Computed properties of Hf2TeSe4S2 (C2)

Hf2TeSe4S2 was derived from Sn2TeS6 (P-31m) by replacing 66.7% of the S by Se in an ordered pattern, then replacing Sn by Hf.

How was it computed?
Our DFT code relaxed the cell in r2SCAN+rVV10, with our DFT code's soft PAW datasets, plane waves to 500 eV, Gaussian smearing of 0.1 eV. That geometry also served for the hybrid HSE06 (our DFT code). A copy was also relaxed with rVV10 (our DFT code).

Computing times, on virtual CPUs of a shared AMD EPYC server
Method | k-points | One run
r2SCAN+rVV10 (our DFT code) | 5×5×5 | 2.2 min on 1 CPU
rVV10 (our DFT code) | 5×5×5 | 98 s on 1 CPU
mBEEF (VASP) | 5×5×5 | not given
r2SCAN (GPAW) | 5×5×5 | not given
DD-r2SCANH (our DFT code) | 3×3×3 | 62 s on 2 CPUs
HSE06 (our DFT code) | 5×5×5 | 1.7 min on 6 CPUs
One run is the wall time to compute the 9-atom cell from scratch, at fixed geometry with those k-points, plus any analysis of its bands, orbitals and charges, which differs between methods. One run of DD-r2SCANH (our DFT code) leaves out the run for its permittivity.

Spin-orbit coupling is left out of the properties listed below, though the crystal holds Te. The formation energy's elemental references include the S8 molecule.

Where are the atoms?
data_Hf2TeSe4S2
_symmetry_space_group_name_H-M 'C2'
_symmetry_Int_Tables_number 5
_cell_length_a 6.567
_cell_length_b 11.397
_cell_length_c 6.115
_cell_angle_alpha 90
_cell_angle_beta 90.3
_cell_angle_gamma 90
loop_
_atom_site_label
_atom_site_fract_x
_atom_site_fract_y
_atom_site_fract_z
Se1 0.1709 0.1703 0.2594
S1 0.1764 0.8262 0.2289
Se2 0.1546 0.5008 0.2584
Hf1 0 0.6712 0
Hf2 0 0.3332 0
Te1 0 0.0011 0

What is known of its stability?
At 0 K, r2SCAN+rVV10 finds no imaginary vibration at the zone centre.

What does the calculation predict?
Property | r2SCAN+rVV10 | HSE06 | rVV10
Band gap (eV) | 1.74 | 2.07 | 1.23
Formation energy (eV/atom) | −1.089 | n/a | −0.927
Volume per atom (Å³) | 25.43 | n/a | 26.00
Harmonic-mean electron mass (m_e) | n/a | 0.971 | n/a
Harmonic-mean hole mass (m_e) | n/a | 0.48 | 0.49
Highest TO phonon at Γ (cm⁻¹) | 290 | n/a | 277

In r2SCAN+rVV10 the gap is indirect.